Computed properties of Co3Ni3Sn4S4 (Cm)

The starting structure is that of Co3Sn2S2 (R-3m), with half of the Co replaced by Ni in one ordered arrangement.

How was it computed?
We optimised the atoms and lattice with plane-wave PBEsol, keeping the symmetry. We then ran r2SCAN on the result. For comparison we relaxed it with the machine-learned potential PET-OMat-S.

Computing times, on virtual CPUs of a shared Intel Xeon (Granite Rapids) server
Method | k-points | One run
PBEsol | 8×8×4 | 5 min on 2 CPUs
r2SCAN | 8×8×4 | 10 min on 1 CPU
PET-OMat-S | n/a | under 1 s on 1 CPU
One run is the wall time to compute the 14-atom cell from scratch, at fixed geometry with those k-points, plus any analysis of its bands, orbitals and charges, which differs between methods.

The density of states is a broadened average over interpolated bands, and can be 20% or more from the value at the Fermi level itself. The properties listed below are for a state with no moment on Co or Ni. The formation energy's elemental references include the S8 molecule.

Where are the atoms?
data_Co3Ni3Sn4S4
_symmetry_space_group_name_H-M 'Cm'
_symmetry_Int_Tables_number 8
_cell_length_a 9.216
_cell_length_b 5.323
_cell_length_c 9.279
_cell_angle_alpha 90
_cell_angle_beta 109.67
_cell_angle_gamma 90
loop_
_atom_site_label
_atom_site_fract_x
_atom_site_fract_y
_atom_site_fract_z
S1 0.0805 0 0.3594
S2 0.4237 0 0.1409
S3 0.5731 0 0.8574
S4 0.9225 0 0.6425
Co1 0.2508 0 0.2509
Co2 0.2508 0.2495 0.5001
Ni1 0.2493 0.2499 0.9998
Ni2 0.7495 0 0.7496
Sn1 0.7514 0 0.2534
Sn2 0.0008 0 0.0032
Sn3 0.248 0 0.7463
Sn4 0.4994 0 0.4963

What is known of its stability?
At 0 K, PET-OMat-S finds no imaginary vibration in a supercell of 56 atoms.

What does the calculation predict?
Property | PBEsol | PET-OMat-S | r2SCAN
Formation energy (eV/atom) | −0.446 | −0.368 | n/a
Volume per atom (Å³) | 15.31 | 16.15 | n/a
Bulk modulus (GPa) | n/a | 85 | n/a
Density of states within 0.4 eV of E_F (states/eV per atom) | 0.63 | n/a | 0.57

It has no band gap in PBEsol, and the states at the Fermi level are mainly Co d and Ni d.